Magnetic moments of LiPd2CrO4 (Pmmn)

The starting structure is that of LiPd2BiO4 (P4/nmm), with Bi replaced by Cr.

VASP relaxed the atoms and the lattice in PBE+U, with PBE PAW potentials (Li_sv, O, Cr_pv, Pd), a 520 eV cutoff, Gaussian smearing of 0.05 eV, U = 3.7 eV on Cr d and 3×3×6 k-points along the computed cell's own vectors. r2SCAN was run once at that geometry, with no U, from the same starting spins. Its potential for Cr has the 3p shell in the core. The spins are collinear and spin–orbit coupling is left out, so no moment has an orbital part. An atom's moment is the part within a sphere round it, so the atoms' moments needn't add up to the cell's. In a test, such moments on V to Ni lay typically 0.2 to 0.4 μB from measured ordered moments. In a test, a search of spin orders like the one below ended with antiparallel spins for three in four known antiferromagnets, and with parallel ones for seven in eight ferromagnets.

Computing times, on virtual CPUs of a shared server
Method | k-points | Work | Runs | Total CPU time
PBE+U (VASP) | 3×3×6 | 1 cell of 16 atoms, relaxed | 21 | 3.7 h
r2SCAN (VASP) | 3×3×6 | 1 cell of 16 atoms, fixed geometry | 1 | 42 min
A total includes any relaxation, mostly from another method's geometry, and further runs for band edges, spin states, other properties or references, whose cells and meshes can differ.

The PBE+U formation energy is against the pure elements, each relaxed by the same method but with no U on Cr. It includes the fitted corrections of Wang et al. (2021) that the Materials Project uses: −0.687 eV for each O and −1.999 eV for each Cr. In a test on known compounds, such values lay typically 0.05 eV per atom from measured enthalpies, and over 0.18 in one case of ten. It doesn't show whether the crystal is stable against other compounds.

The crystal is orthorhombic (Pmmn). Its 16-atom cell in extended XYZ format, in Å:
16
Lattice="6.6297 0 0 0 7.2232 0 0 0 4.262" pbc="T T T"
Li 0.001 7.215 2.166
Li 3.316 3.604 2.073
O 1.585 7.215 3.345
O 0.001 5.566 1.179
O 5.046 7.215 3.345
O 1.731 3.604 0.894
O 0.001 1.641 1.179
O 3.316 1.954 3.06
O 4.9 3.604 0.894
O 3.316 5.253 3.06
Cr 0.001 3.604 1.67
Cr 3.316 7.215 2.569
Pd 1.658 1.798 4.25
Pd 1.658 5.409 4.25
Pd 4.973 5.409 4.25
Pd 4.973 1.798 4.25

Spin moments in μB, in the same order of atoms:
PBE+U: 0.00 0.00 −0.08 −0.01 −0.08 −0.08 −0.01 −0.01 −0.08 −0.01 3.04 3.04 −0.01 −0.01 −0.01 −0.01
r2SCAN: 0.00 0.00 −0.06 0.01 −0.06 −0.06 0.01 0.01 −0.06 0.01 2.93 2.93 0.00 0.00 0.00 0.00

Net spin moment of the 16-atom cell: PBE+U gives 6.00 μB, r2SCAN gives 6.01 μB
Formation energy: PBE+U gives −1.404 eV/atom
Volume: PBE+U gives 12.76 Å³ per atom

In PBE+U the state given has parallel spins, and a gap at the computed k-points. Its spins started with sizes of 4 μB on Cr. The crystal was first relaxed from a start with parallel spins, and one other pattern of signs was then tried at that geometry. The first state was taken further. The other had antiparallel spins that cancel, and lay 43 meV per atom of Cr above it. An order that wasn't tried may lie lower. While the symmetry was kept, the lowest of these states had partly filled d levels and no gap. So it was relaxed again with no symmetry, which lets the d orbitals fill otherwise. That lowered it by 32 meV per atom, and gave the structure and values here. The orders weren't compared again. Any distortions of under 0.02 Å were then averaged out. The crystal started in the space group P4/nmm and ended in Pmmn. That change may belong to this one state at 0 K, and need not be seen in a sample.